Computed properties of YCuMg5 (P4/mmm)

This crystal was modelled from YCuIn5 (P4/mmm) by replacing In by Ga, then replacing Ga by Mg.

The geometry is from r2SCAN (our DFT code, 500 eV cutoff) under symmetry constraints. Values from the hybrid HSE06 (our DFT code), PBEsol (our DFT code) and the machine-learned potential PET-OMat-S follow a separate relaxation.

Computing times, on virtual CPUs of a shared AMD EPYC server
Method | k-points | One run
r2SCAN (our DFT code) | 8×8×5 | 42 s on 1 CPU
PBEsol (our DFT code) | 8×8×5 | 32 s on 1 CPU
r2SCAN+rVV10+SOC (our DFT code) | 8×8×5 | 42 s on 2 CPUs
r2SCAN-L (VASP) | 8×8×5 | not given
HSE06 (our DFT code) | 7×7×4 | 49 s on 4 CPUs
PET-OMat-S | n/a | under 1 s on 1 CPU
One run is the wall time to compute the 7-atom cell from scratch, at fixed geometry with those k-points, plus any analysis of its bands, orbitals and charges, which differs between methods.

HSE06 tends to make a metal's bands too wide and its moments too large, so a GGA is often nearer to measurement. The density of states is a broadened average over interpolated bands, and can be 20% or more from the value at the Fermi level itself.

The crystal is tetragonal (P4/mmm). Its primitive cell in POSCAR format:
YCuMg5
1.0
4.557 0 0
0 4.557 0
0 0 7.711
Cu Y Mg
1 1 5
Direct
0 0 0.5
0 0 0
0.5 0.5 0
0 0.5 0.3092
0 0.5 0.6908
0.5 0 0.3092
0.5 0 0.6908

At 0 K, r2SCAN finds no imaginary vibration at the zone centre, though PET-OMat-S finds it unstable, with imaginary vibration in a supercell of 56 atoms (down to 104i cm⁻¹).

Property | r2SCAN | HSE06 | PBEsol | PET-OMat-S
Formation energy (eV/atom) | −0.035 | −0.051 | −0.032 | −0.045
Volume per atom (Å³) | 22.88 | 23.14 | 22.42 | 22.93
Bulk modulus (GPa) | n/a | 43 | 45 | 41
Density of states at E_F (states/eV per atom) | 0.57 | 0.53 | 0.64 | n/a
Shear modulus (GPa) | n/a | 24 | 22 | 21
Highest phonon at Γ (cm⁻¹) | 262 | 250 | 256 | 244

It has no band gap in r2SCAN, and the states at the Fermi level are mainly Y d and Mg p. It has none in HSE06 either.